Crystal record: PdNiAuIn2 (P3m1)

The starting structure is that of Ni2In3 (P-3m1), with 1/2 of the Ni replaced by Pd and 1/3 of the In replaced by Au in one ordered arrangement.

r2SCAN: meta-GGA DFT (our DFT code), gave the structure
HSE06: hybrid DFT (our DFT code), at the r2SCAN geometry
PBEsol: plane-wave DFT (our DFT code), relaxed for itself
MACE-MPA-0: machine-learned potential, relaxed for itself

Computing times, on virtual CPUs of a shared AMD EPYC server
Method | k-points | One run
r2SCAN (our DFT code) | 9×9×3 | 1.7 min on 1 CPU
r2SCAN (VASP) | 9×9×3 | not given
PBEsol (our DFT code) | 9×9×3 | 70 s on 1 CPU
r2SCAN (our DFT code, second run) | 9×9×3 | 1.9 min on 2 CPUs
HSE06 (our DFT code) | 9×9×3 | 1.7 min on 8 CPUs
HISS (our DFT code) | 9×9×3 | 3.1 min on 8 CPUs
MACE-MPA-0 | n/a | under 1 s on 1 CPU
One run is the wall time to compute the 10-atom cell from scratch, at fixed geometry with those k-points, plus any analysis of its bands, orbitals and charges, which differs between methods.

The properties listed below are for a state with no moment on Ni. HSE06 tends to make a metal's bands too wide and its moments too large, so a GGA is often nearer to measurement. The density of states is a broadened average over interpolated bands, and can be 20% or more from the value at the Fermi level itself.

Property | r2SCAN | HSE06 | PBEsol | MACE-MPA-0
Formation energy (eV/atom) | −0.252 | n/a | −0.223 | −0.229
Volume per atom (Å³) | 18.20 | n/a | 17.85 | 18.86
Bulk modulus (GPa) | n/a | n/a | 123 | 90
Density of states at E_F (states/eV per atom) | 0.41 | 0.33 | 0.45 | n/a
Shear modulus (GPa) | n/a | n/a | 34 | 27
Debye temperature from elasticity (K) | n/a | n/a | 225 | 202
Highest phonon at Γ (cm⁻¹) | n/a | n/a | 234 | 198

It has no band gap in r2SCAN. It has none in HSE06 or HISS either.

At 0 K, PBEsol finds no imaginary vibration at the zone centre.

The crystal is trigonal (P3m1). Its primitive cell in extended XYZ format, in Å:
10
Lattice="2.2128 -3.8327 0 -4.4256 0 0 0 0 -10.731" pbc="T T T"
Ni 0 -2.555 -9.985
Ni 0 0 -0.753
Pd 0 0 -6.15
Pd 0 -2.555 -4.527
In -2.213 -1.278 -10.428
In 0 0 -3.379
In 0 -2.555 -1.78
In -2.213 -1.278 -5.672
Au 0 0 -8.914
Au 0 -2.555 -7.434